Relaxed structures: BeS

In BeS, one Be atom in 27 was replaced by Sn, Te or Ir. All runs used one cell of 54 atoms, in which the atoms and the lattice relaxed.

Sn substituting for Be in BeS (F-43m), 1 in 27, relaxed in HSE06:
{"group": "F-43m", "cell": {"a": 14.75}, "sites": [["Be", "16e", 0.1665, 0.1665, 0.3335], ["Be", "16e", 0.1666, 0.1666, 0.6666], ["Be", "24f", 0, 0, 0.3333], ["Be", "48h", 0.0005, 0.1699, 0.1699], ["S", "4d", 0.25, 0.25, 0.75], ["S", "16e", 0.0833, 0.0833, 0.4167], ["S", "16e", 0.1009, 0.1009, 0.1009], ["S", "24g", 0.0829, 0.25, 0.25], ["S", "48h", 0.0832, 0.0832, 0.7502], ["Sn", "4a", 0, 0, 0]]}

Sn substituting for Be in BeS (F-43m), 1 in 27, relaxed in PBEsol:
{"group": "F-43m", "cell": {"a": 14.696}, "sites": [["Be", "16e", 0.1666, 0.1666, 0.3334], ["Be", "16e", 0.1666, 0.1666, 0.6666], ["Be", "24f", 0, 0, 0.3334], ["Be", "48h", 0.0001, 0.1698, 0.1698], ["S", "4d", 0.25, 0.25, 0.75], ["S", "16e", 0.0833, 0.0833, 0.4167], ["S", "16e", 0.101, 0.101, 0.101], ["S", "24g", 0.0829, 0.25, 0.25], ["S", "48h", 0.0833, 0.0833, 0.7502], ["Sn", "4a", 0, 0, 0]]}

Sn substituting for Be in BeS (F-43m), 1 in 27, relaxed in r2SCAN:
{"group": "F-43m", "cell": {"a": 14.796}, "sites": [["Be", "16e", 0.1665, 0.1665, 0.3335], ["Be", "16e", 0.1666, 0.1666, 0.6666], ["Be", "24f", 0, 0, 0.3333], ["Be", "48h", 0.0006, 0.1699, 0.1699], ["S", "4d", 0.25, 0.25, 0.75], ["S", "16e", 0.0833, 0.0833, 0.4167], ["S", "16e", 0.1006, 0.1006, 0.1006], ["S", "24g", 0.0829, 0.25, 0.25], ["S", "48h", 0.0832, 0.0832, 0.7503], ["Sn", "4a", 0, 0, 0]]}

Te substituting for Be in BeS (F-43m), 1 in 27, relaxed in HSE06:
{"group": "R3m", "cell": {"a": 10.422, "c": 25.566}, "sites": [["Be", "3a", 0, 0, 0.3321], ["Be", "3a", 0, 0, 0.6655], ["Be", "9b", 0.1086, 0.2172, 0.8876], ["Be", "9b", 0.1098, 0.5549, 0.8883], ["Be", "9b", 0.1111, 0.2222, 0.5551], ["Be", "9b", 0.2193, 0.4387, 0.7797], ["Be", "9b", 0.2216, 0.1108, 0.4442], ["Be", "9b", 0.2216, 0.1108, 0.7781], ["Be", "18c", 0.0017, 0.3426, 0.9977], ["S", "3a", 0, 0, 0.2491], ["S", "3a", 0, 0, 0.5827], ["S", "3a", 0, 0, 0.9068], ["S", "9b", 0.1093, 0.5546, 0.8053], ["S", "9b", 0.1106, 0.2212, 0.8061], ["S", "9b", 0.111, 0.2221, 0.4717], ["S", "9b", 0.1964, 0.3928, 0.6984], ["S", "9b", 0.222, 0.4441, 0.3607], ["S", "9b", 0.2221, 0.4442, 0.027], ["S", "18c", 0, 0.3332, 0.9157], ["Te", "3a", 0, 0, 0.0272]]}

Te substituting for Be in BeS (F-43m), 1 in 27, relaxed in PBEsol:
{"group": "R3m", "cell": {"a": 10.383, "c": 25.474}, "sites": [["Be", "3a", 0, 0, 0.3321], ["Be", "3a", 0, 0, 0.6656], ["Be", "9b", 0.1087, 0.2175, 0.8878], ["Be", "9b", 0.1099, 0.5549, 0.8882], ["Be", "9b", 0.1111, 0.2222, 0.5551], ["Be", "9b", 0.2198, 0.4397, 0.7796], ["Be", "9b", 0.2214, 0.1107, 0.7782], ["Be", "9b", 0.2216, 0.1108, 0.4443], ["Be", "18c", 0.0023, 0.3427, 0.9975], ["S", "3a", 0, 0, 0.249], ["S", "3a", 0, 0, 0.5827], ["S", "3a", 0, 0, 0.908], ["S", "9b", 0.1092, 0.5546, 0.8053], ["S", "9b", 0.1106, 0.2212, 0.8063], ["S", "9b", 0.1111, 0.2222, 0.4717], ["S", "9b", 0.1954, 0.3908, 0.6983], ["S", "9b", 0.2221, 0.4442, 0.027], ["S", "9b", 0.2221, 0.4442, 0.3608], ["S", "18c", 0.0002, 0.3332, 0.9156], ["Te", "3a", 0, 0, 0.0273]]}

Te substituting for Be in BeS (F-43m), 1 in 27, relaxed in r2SCAN:
{"group": "R3m", "cell": {"a": 10.456, "c": 25.656}, "sites": [["Be", "3a", 0, 0, 0.3321], ["Be", "3a", 0, 0, 0.6655], ["Be", "9b", 0.1085, 0.2171, 0.8876], ["Be", "9b", 0.1098, 0.5549, 0.8883], ["Be", "9b", 0.1111, 0.5555, 0.2218], ["Be", "9b", 0.2193, 0.4386, 0.7798], ["Be", "9b", 0.2217, 0.1108, 0.7782], ["Be", "9b", 0.2217, 0.1108, 0.4443], ["Be", "18c", 0.0016, 0.3424, 0.9977], ["S", "3a", 0, 0, 0.2491], ["S", "3a", 0, 0, 0.5827], ["S", "3a", 0, 0, 0.9065], ["S", "9b", 0.1093, 0.5546, 0.8054], ["S", "9b", 0.1106, 0.2212, 0.8061], ["S", "9b", 0.1111, 0.2221, 0.4717], ["S", "9b", 0.1963, 0.3927, 0.6983], ["S", "9b", 0.222, 0.444, 0.027], ["S", "9b", 0.222, 0.4441, 0.3607], ["S", "18c", 0, 0.3331, 0.9158], ["Te", "3a", 0, 0, 0.0267]]}

Ir substituting for Be in BeS (F-43m), 1 in 27, spin-polarized, relaxed in HSE06:
{"group": "F-43m", "cell": {"a": 14.635}, "sites": [["Be", "16e", 0.1665, 0.1665, 0.3335], ["Be", "16e", 0.1666, 0.1666, 0.6666], ["Be", "24f", 0, 0, 0.3333], ["Be", "48h", 0.0001, 0.1683, 0.8317], ["Ir", "4a", 0, 0, 0], ["S", "4d", 0.25, 0.25, 0.75], ["S", "16e", 0.0833, 0.0833, 0.4167], ["S", "16e", 0.0908, 0.0908, 0.0908], ["S", "24g", 0.0835, 0.25, 0.25], ["S", "48h", 0.0833, 0.0833, 0.75]]}

Ir substituting for Be in BeS (F-43m), 1 in 27, spin-polarized, relaxed in PBEsol:
{"group": "F-43m", "cell": {"a": 14.58}, "sites": [["Be", "16e", 0.1665, 0.1665, 0.3335], ["Be", "16e", 0.1666, 0.1666, 0.6666], ["Be", "24f", 0, 0, 0.3334], ["Be", "48h", 0.0004, 0.1681, 0.8319], ["Ir", "4a", 0, 0, 0], ["S", "4d", 0.25, 0.25, 0.75], ["S", "16e", 0.0833, 0.0833, 0.4167], ["S", "16e", 0.0904, 0.0904, 0.0904], ["S", "24g", 0.0836, 0.25, 0.25], ["S", "48h", 0.0832, 0.0832, 0.75]]}

Ir substituting for Be in BeS (F-43m), 1 in 27, spin-polarized, relaxed in r2SCAN:
{"group": "F-43m", "cell": {"a": 14.68}, "sites": [["Be", "16e", 0.1665, 0.1665, 0.3335], ["Be", "16e", 0.1666, 0.1666, 0.6666], ["Be", "24f", 0, 0, 0.3333], ["Be", "48h", 0.0001, 0.1682, 0.8318], ["Ir", "4a", 0, 0, 0], ["S", "4d", 0.25, 0.25, 0.75], ["S", "16e", 0.0833, 0.0833, 0.4167], ["S", "16e", 0.0906, 0.0906, 0.0906], ["S", "24g", 0.0836, 0.25, 0.25], ["S", "48h", 0.0833, 0.0833, 0.75]]}
